Relaxed structures: CuO

In CuO, every Cu atom was replaced by Mn or Ni. Each began in the structure of CuO, and the atoms and the lattice relaxed within its symmetry.

MnO (P42/mmc), held on the lattice of CuO, spin-polarized, relaxed in PBE (Quantum ESPRESSO):
{"group": "P4_2/mmc", "cell": {"a": 2.948, "c": 5.16}, "sites": [["Mn", "2c", 0, 0.5, 0], ["O", "2f", 0.5, 0.5, 0.25]]}
